Relaxed structures: Ta3W2Cr3N4

The amount of C in Ta3W2Cr3N4 was varied, by putting it in place of one N atom (next to 5 Ta and 1 W) in cells of 24 and 12 atoms. In each cell the atoms and the lattice relaxed.

Ta3W2Cr3N4 (P4mm), relaxed in r2SCAN (VASP):
{"group": "P4mm", "cell": {"a": 3.007, "c": 14.995}, "sites": [["Cr", "1a", 0, 0, 0.3771], ["Cr", "1a", 0, 0, 0.889], ["Cr", "1b", 0.5, 0.5, 0.2906], ["N", "1a", 0, 0, 0.0285], ["N", "1a", 0, 0, 0.5158], ["N", "1b", 0.5, 0.5, 0.1558], ["N", "1b", 0.5, 0.5, 0.6456], ["Ta", "1a", 0, 0, 0.6685], ["Ta", "1b", 0.5, 0.5, 0.0029], ["Ta", "1b", 0.5, 0.5, 0.4905], ["W", "1a", 0, 0, 0.1811], ["W", "1b", 0.5, 0.5, 0.7946]]}

C substituting for N (next to 5 Ta and 1 W) in Ta3W2Cr3N4 (P4mm), 12.5% C, relaxed in PBE (VASP):
24
Lattice="-3.033 3.033 0 -3.033 -3.033 0 3.033 0 14.9978" pbc="T T T"
Ta -1.516 -1.516 0.06
Ta -1.516 1.516 0.065
N -3.033 0 0.42
N 0 0 0.42
N -1.516 -1.516 2.364
N -1.516 1.516 2.364
W -3.033 0 2.692
W 0 0 2.692
Cr -1.516 -1.516 4.357
Cr -1.516 1.516 4.355
Cr -3.033 0 5.645
Cr 0 0 5.645
Ta -1.516 -1.516 7.435
Ta -1.516 1.516 7.363
N -3.033 0 7.69
N 0 0 7.69
C -1.516 -1.516 9.696
N -1.516 1.516 9.673
Ta -3.033 0 10.01
Ta 0 0 10.01
W -1.516 -1.516 11.929
W -1.516 1.516 11.916
Cr -3.033 0 13.344
Cr 0 0 13.344

C substituting for N (next to 5 Ta and 1 W) in Ta3W2Cr3N4 (P4mm), 25% C, relaxed in PBE (VASP):
12
Lattice="3.0398 0 0 0 3.0398 0 0 0 14.9903" pbc="T T T"
Ta 1.52 1.52 0.055
N 0 0 0.417
N 1.52 1.52 2.355
W 0 0 2.695
Cr 1.52 1.52 4.359
Cr 0 0 5.637
Ta 1.52 1.52 7.427
N 0 0 7.67
C 1.52 1.52 9.694
Ta 0 0 9.985
W 1.52 1.52 11.93
Cr 0 0 13.326

C substituting for N (next to 5 Ta and 1 W) in Ta3W2Cr3N4 (P4mm), 25% C, relaxed in r2SCAN (VASP):
12
Lattice="3.0216 0 0 0 3.0216 0 0 0 14.9708" pbc="T T T"
Ta 1.511 1.511 0.042
N 0 0 0.431
N 1.511 1.511 2.344
W 0 0 2.71
Cr 1.511 1.511 4.362
Cr 0 0 5.618
Ta 1.511 1.511 7.397
N 0 0 7.662
C 1.511 1.511 9.672
Ta 0 0 9.989
W 1.511 1.511 11.92
Cr 0 0 13.307
